Cubic CsKSiH6 from first principles

The starting structure is a calculated one, made by putting other elements into a structure from the Materials Project or the Crystallography Open Database and relaxing it with the learned potential PET-OMat.

Method
Structure relaxed by HSE06 in our DFT code. Also run on that structure: the hybrid HISS+SOC (our DFT code). Relaxed separately: r2SCAN (our DFT code) and the machine-learned potential PET-OMat-S.

Computing times, on virtual CPUs of a shared AMD EPYC server
Method | k-points | One run
HSE06 (our DFT code) | 6×6×6 | 35 s on 2 CPUs
HSE06 (VASP) | 3×3×3 | not given
r2SCAN (our DFT code) | 6×6×6 | 24 s on 1 CPU
SCAN (VASP) | 6×6×6 | not given
MS-B86bl (VASP) | 6×6×6 | not given
HISS+SOC (our DFT code) | 3×3×3 | 1.7 min on 1 CPU
PET-OMat-S | n/a | under 1 s on 1 CPU
One run is the wall time to compute the 9-atom cell from scratch, at fixed geometry with those k-points, plus any analysis of its bands, orbitals and charges, which differs between methods. Semilocal runs correct the energies, forces and stresses of HSE06 (VASP) for a coarse k-mesh, and a single run's time leaves them out.

HISS is a doubly range-separated hybrid on PBE, with exact exchange only at middle range.

Structure
The crystal is cubic (F-43m). Its primitive cell in POSCAR format:
CsKSiH6
1.0
0 4.1274 4.1274
4.1274 0 4.1274
4.1274 4.1274 0
H Si K Cs
6 1 1 1
Direct
0.9448 0.5552 0.5552
0.9448 0.9448 0.5552
0.5552 0.9448 0.9448
0.5552 0.5552 0.9448
0.5552 0.9448 0.5552
0.9448 0.5552 0.9448
0.75 0.75 0.75
0.5 0.5 0.5
0 0 0

Si has 6 H at 1.61 Å.

Properties
Property | Method and value
Band gap (eV) | HSE06 gives 3.21, r2SCAN gives 2.65, HISS+SOC gives 3.67
Formation energy (eV/atom) | HSE06 gives −0.202, r2SCAN gives −0.251, PET-OMat-S gives −0.200
Volume per atom (Å³) | HSE06 gives 15.63, r2SCAN gives 15.46, PET-OMat-S gives 15.94
Bulk modulus (GPa) | PET-OMat-S gives 15
Harmonic-mean electron mass (m_e) | r2SCAN gives 0.453
Harmonic-mean hole mass (m_e) | r2SCAN gives 1.67
Shear modulus (GPa) | PET-OMat-S gives 8

In HSE06 the gap is indirect; the conduction edge is mainly Si s.

Stability
At 0 K, PBEsol in our DFT code finds no imaginary vibration at the zone centre.